ZrTa2Mo (P4/mmm)

ZrTa2Mo was built from ZrTi2Mo (P4/mmm) by replacing Ti by Ta.

Method
We optimised the atoms and lattice with plane-wave r2SCAN in our DFT code, keeping the symmetry. For comparison we relaxed it with the hybrid HSE06 (our DFT code).

Computing times, on virtual CPUs of a shared AMD EPYC server
Method | k-points | One run
r2SCAN (our DFT code) | 12×12×6 | 44 s on 1 CPU
LAK (VASP) | 12×12×6 | not given
HSE06 (our DFT code) | 10×10×5 | 46 s on 4 CPUs
One run is the wall time to compute the 4-atom cell from scratch, at fixed geometry with those k-points, plus any analysis of its bands, orbitals and charges, which differs between methods.

The plasma energy is the unscreened one, from the bands' slopes on the Fermi surface, which was sampled on a fine grid of its own, and not on the k-mesh. It is not the plasmon's energy, which is shifted by transitions between bands. Among metals that have been measured, Drude fits to optical data mostly come within 10% of such values for simple and noble metals. They are up to about 40% lower for transition metals and their compounds, and lower still for strongly correlated ones. The mean over directions is a root mean square. Spin-orbit coupling can matter with Ta: in tests on metals with 5d elements, it lowered the plasma energy by 5% typically and 17% at most. The resistivity is only the part that phonons cause in a perfect, ordered crystal, by the Boltzmann equation with harmonic phonons and no thermal expansion. In tests, half of 74 compounds measured 1.1 to 2 times r2SCAN's value, or 1.2 to 2.1 times PBEsol's, in part from their defects. A quarter measured more, carbides often several times as much, and a few about a third less than was computed. Spin-orbit coupling is left out, and can matter with Ta: in tests with Ta, W, Re, Ir and Pt, leaving it out put the resistivity 4 to 36% low. With a mean free path under about 3 nm a real metal's resistivity begins to saturate. That is left out, and may be why PBEsol puts titanium's and vanadium's about 25% high. Vanadium's is 60% high in r2SCAN, which makes its coupling too strong. The mean over directions is the inverse of the mean conductivity, and is near a polycrystal's value. HSE06 tends to make a metal's bands too wide and its moments too large, so a GGA is often nearer to measurement.

Structure
{"space_group": "P4/mmm (No. 123)", "abc_angstrom": [3.244, 3.244, 7.056], "angles": [90, 90, 90], "sites": [["Ta", "2h", 0.5, 0.5, 0.2825], ["Zr", "1a", 0, 0, 0], ["Mo", "1b", 0, 0, 0.5]]}

Stability
At 0 K, r2SCAN finds no imaginary vibration in a supercell of 128 atoms.

Properties
Property | r2SCAN | HSE06
Formation energy (eV/atom) | −0.009 | −0.020
Volume per atom (Å³) | 18.56 | 18.58
Resistivity from phonons at 300 K (mean over directions), in μΩ cm | 32.9 | n/a
Drude plasma energy (mean over directions), in eV | 5.80 | n/a

It has no band gap in r2SCAN, and the states at the Fermi level are mainly Ta d and Zr d. It has none in HSE06 either.